Cd3Ga2O5Cl2 (I4/mmm)

Cd3Ga2O5Cl2 was built from Ca3Ga2O5Cl2 (I4/mmm; itself made from Sr3Fe2O5Cl2 by substitution) by replacing Ca by Cd.

PBE+D3(BJ): plane-wave DFT (VASP), gave the structure
r2SCAN+D3(BJ): meta-GGA DFT (VASP), at the PBE+D3(BJ) geometry

Computing times, on virtual CPUs of a shared server
Method | k-points | One run
PBE+D3(BJ) (VASP) | 8×8×8 | 4.2 min on 2 CPUs
r2SCAN+D3(BJ) (VASP) | 8×8×8 | 2.8 min on 6 CPUs
One run is the wall time to compute the 12-atom cell from scratch, at fixed geometry with those k-points, plus any analysis of its bands, orbitals and charges, which differs between methods.

A machine-learned potential finds that this structure, once disturbed, distorts and gains at least 96 meV per atom. The density of states is a broadened average over interpolated bands, and can be 20% or more from the value at the Fermi level itself. The orbitals' densities at the program's own Fermi level add up to more than the PBE+D3(BJ) density of states. Two such values in three are over 10% too low, and some by half.

The crystal is tetragonal (I4/mmm). Its primitive cell in extended XYZ format, in Å:
12
Lattice="-2.6894 0 2.6894 -2.6894 0 -2.6894 0 -11.5951 2.6894" pbc="T T T"
O -1.345 -2.216 1.345
O -4.034 -2.216 1.345
O -4.034 -9.379 1.345
O 0 0 0
O -1.345 -9.379 1.345
Cl -2.689 -6.784 0
Cl -2.689 -4.811 2.689
Cd -2.689 -7.916 2.689
Cd -2.689 -3.679 0
Cd -2.689 0 0
Ga -2.689 -1.899 2.689
Ga -2.689 -9.696 0

Property | Method and value
Band gap (eV) | PBE+D3(BJ) gives 0.00, r2SCAN+D3(BJ) gives 0.11
Formation energy (eV/atom) | PBE+D3(BJ) gives −1.242
Volume per atom (Å³) | PBE+D3(BJ) gives 13.98
Density of states within 0.4 eV of E_F (states/eV per atom) | PBE+D3(BJ) gives 0.05

It has no band gap in PBE+D3(BJ), and the states at the Fermi level are mainly O p and Cd s.